Relaxed structures: Ge2SSe

In a sheet of Ge2SSe, one Ge atom in 16 (next to 2 S and 1 Se) was replaced by In or Bi. All runs used one cell of 32 atoms, in which the atoms and the in-plane lattice relaxed.

In substituting for Ge (next to 2 S and 1 Se) in a sheet of Ge2SSe, 1 in 16, spin-polarized, relaxed in PBEsol:
32
Lattice="-7.7248 8.0692 0 -7.7248 -8.0692 0 0 0 15.7375" pbc="T T F"
Se -5.794 -5.166 6.424
Se -5.794 -1.179 6.538
Se -9.638 -1.13 6.532
Se -1.949 -1.13 6.532
Se -9.655 -5.174 6.574
Se -13.518 -1.087 6.597
Se -9.657 2.895 6.574
Se -5.794 2.927 6.572
Ge -7.767 -7.379 6.737
Ge -7.683 -3.405 6.666
Ge -3.904 -3.405 6.666
Ge -11.593 -3.345 6.681
Ge -11.545 0.69 6.737
Ge -7.715 0.653 6.674
Ge -3.872 0.653 6.674
Ge -7.719 4.724 6.681
S -7.662 -3.208 9.026
S -3.925 -3.208 9.026
S -11.587 -3.089 9.025
Ge -5.794 -1.531 9.029
Ge -9.695 -1.426 9.019
Ge -1.893 -1.426 9.019
S -7.685 0.893 9.019
S -3.903 0.893 9.019
Ge -5.794 2.56 9.047
S -7.725 4.981 9.025
S -7.893 -7.264 9.115
Ge -9.713 -5.533 9.058
Ge -13.518 -1.446 9.061
S -11.419 0.806 9.115
Ge -9.599 2.536 9.058
In -5.794 -5.453 9.151

Bi substituting for Ge (next to 2 S and 1 Se) in a sheet of Ge2SSe, 1 in 16, relaxed in PBEsol:
32
Lattice="-7.7799 8.1292 0 -7.7799 -8.1292 0 0 0 15.7375" pbc="T T F"
Se -5.835 -5.174 6.474
Se -9.705 -1.133 6.503
Se -1.964 -1.133 6.503
Se -9.757 -5.186 6.602
Se -5.835 -1.166 6.56
Se -13.615 -1.064 6.597
Ge -7.748 0.655 6.639
Ge -3.922 0.655 6.639
Se -9.693 2.943 6.602
Se -5.835 2.952 6.562
Ge -7.819 -7.45 6.749
Ge -11.673 -3.378 6.678
Ge -7.83 -3.363 6.699
Ge -3.839 -3.363 6.699
Ge -11.631 0.68 6.749
Ge -7.777 4.751 6.678
S -11.688 -3.079 9.019
Ge -5.835 -1.567 9.047
Ge -9.777 -1.42 8.993
Ge -1.893 -1.42 8.993
S -7.732 0.892 8.991
S -3.937 0.892 8.991
Ge -5.835 2.563 9.031
S -7.762 5.051 9.019
S -8.049 -7.403 9.111
Ge -9.825 -5.61 9.076
Bi -5.835 -5.48 9.11
S -7.704 -3.25 9.055
S -3.966 -3.25 9.055
Ge -13.615 -1.467 9.062
S -11.401 0.727 9.111
Ge -9.624 2.519 9.076
